Relaxed structures: PtNi2Ga

In PtNi2Ga, every Ga atom was replaced by Si, Ge or In. Each began in the structure of PtNi2Ga, and the atoms and the lattice relaxed within its symmetry.

PtNi2Ga (I-4m2), relaxed in MS-PBEl (VASP):
{"group": "I-4m2", "cell": {"a": 3.729, "c": 7.117}, "sites": [["Ga", "2c", 0, 0.5, 0.25], ["Ni", "2a", 0, 0, 0], ["Ni", "2d", 0, 0.5, 0.75], ["Pt", "2b", 0, 0, 0.5]]}

PtNi2Si (I-4m2), unstable to distortion according to a learned potential, relaxed in PBEsol (VASP):
{"group": "I-4m2", "cell": {"a": 3.684, "c": 6.952}, "sites": [["Ni", "2a", 0, 0, 0], ["Ni", "2d", 0, 0.5, 0.75], ["Pt", "2b", 0, 0, 0.5], ["Si", "2c", 0, 0.5, 0.25]]}

PtNi2Si (I-4m2), unstable to distortion according to a learned potential, relaxed in MS-PBEl (VASP):
{"group": "I-4m2", "cell": {"a": 3.673, "c": 6.99}, "sites": [["Ni", "2a", 0, 0, 0], ["Ni", "2d", 0, 0.5, 0.75], ["Pt", "2b", 0, 0, 0.5], ["Si", "2c", 0, 0.5, 0.25]]}

PtNi2Ge (I-4m2), unstable to distortion according to a learned potential, relaxed in PBEsol (VASP):
{"group": "I-4m2", "cell": {"a": 3.722, "c": 7.143}, "sites": [["Ge", "2c", 0, 0.5, 0.25], ["Ni", "2a", 0, 0, 0], ["Ni", "2d", 0, 0.5, 0.75], ["Pt", "2b", 0, 0, 0.5]]}

PtNi2Ge (I-4m2), unstable to distortion according to a learned potential, relaxed in MS-PBEl (VASP):
{"group": "I-4m2", "cell": {"a": 3.713, "c": 7.17}, "sites": [["Ge", "2c", 0, 0.5, 0.25], ["Ni", "2a", 0, 0, 0], ["Ni", "2d", 0, 0.5, 0.75], ["Pt", "2b", 0, 0, 0.5]]}

PtNi2In (I-4m2), relaxed in PBEsol (VASP):
{"group": "I-4m2", "cell": {"a": 3.815, "c": 7.56}, "sites": [["In", "2c", 0, 0.5, 0.25], ["Ni", "2a", 0, 0, 0], ["Ni", "2d", 0, 0.5, 0.75], ["Pt", "2b", 0, 0, 0.5]]}

PtNi2In (I-4m2), relaxed in MS-PBEl (VASP):
{"group": "I-4m2", "cell": {"a": 3.823, "c": 7.58}, "sites": [["In", "2c", 0, 0.5, 0.25], ["Ni", "2a", 0, 0, 0], ["Ni", "2d", 0, 0.5, 0.75], ["Pt", "2b", 0, 0, 0.5]]}

PtNi2Si (I-4m2), held on the lattice of PtNi2Ga, spin-polarized, relaxed in r2SCAN (VASP):
{"group": "I-4m2", "cell": {"a": 3.758, "c": 7.073}, "sites": [["Ni", "2a", 0, 0, 0], ["Ni", "2d", 0, 0.5, 0.75], ["Pt", "2b", 0, 0, 0.5], ["Si", "2c", 0, 0.5, 0.25]]}

PtNi2Si (I-4m2), held on the lattice of PtNi2Ga, spin-polarized, relaxed in PBEsol (VASP):
{"group": "I-4m2", "cell": {"a": 3.733, "c": 7.082}, "sites": [["Ni", "2a", 0, 0, 0], ["Ni", "2d", 0, 0.5, 0.75], ["Pt", "2b", 0, 0, 0.5], ["Si", "2c", 0, 0.5, 0.25]]}

PtNi2Si (I-4m2), held on the lattice of PtNi2Ga, spin-polarized, relaxed in MS-PBEl (VASP):
{"group": "I-4m2", "cell": {"a": 3.729, "c": 7.118}, "sites": [["Ni", "2a", 0, 0, 0], ["Ni", "2d", 0, 0.5, 0.75], ["Pt", "2b", 0, 0, 0.5], ["Si", "2c", 0, 0.5, 0.25]]}
